Monoclinic La2SeO6 from first principles

La2SeO6 was derived from La2SO6 (C2/c) by replacing S by Se.

Method
We optimised the atoms and lattice with plane-wave PBEsol in Quantum ESPRESSO, keeping the symmetry. We then ran the hybrid HSE06@PBE (GPAW) and r2SCAN+rVV10 (VASP) on the result. For comparison we relaxed it with the machine-learned potential MACE-MPA-0+D3(BJ).

Computing times, on virtual CPUs of a shared server
Method | k-points | One run
PBEsol (Quantum ESPRESSO) | 5×5×3 | 4.5 min on 8 CPUs
r2SCAN+rVV10 (VASP) | 5×5×3 | not given
HSE06@PBE (GPAW) | 3×3×2 | not given
MACE-MPA-0+D3(BJ) | n/a | under 1 s on 1 CPU
One run is the wall time to compute the 18-atom cell from scratch, at fixed geometry with those k-points, plus any analysis of its bands, orbitals and charges, which differs between methods.

Structure
The crystal is monoclinic, C2/c (No. 15), with a = 14.465 Å, b = 4.357 Å, c = 8.433 Å, β = 107.2°. Its sites are O 8f (0.1002, 0.164, 0.299), 8f (0.2463, 0.018, 0.123), 8f (0.4990, 0.228, 0.091); Se 4e (0, 0.044, 3/4); La 8f (0.3292, 0.007, 0.415). La has 8 O at 2.37 to 2.76 Å; Se has 4 O at 1.66 Å.

Properties
Property | Method and value
Band gap (eV) | PBEsol gives 3.28, HSE06@PBE gives 5.15, r2SCAN+rVV10 gives 3.79
Formation energy (eV/atom) | PBEsol gives −2.448, MACE-MPA-0+D3(BJ) gives −2.641
Volume per atom (Å³) | PBEsol gives 14.11, MACE-MPA-0+D3(BJ) gives 14.34
Bulk modulus (GPa) | MACE-MPA-0+D3(BJ) gives 116

In PBEsol the gap is indirect; the valence edge is mainly O p; the conduction edge is mainly O p and Se s.

Stability
At 0 K, MACE-MPA-0+D3(BJ) finds no imaginary vibration at the zone centre.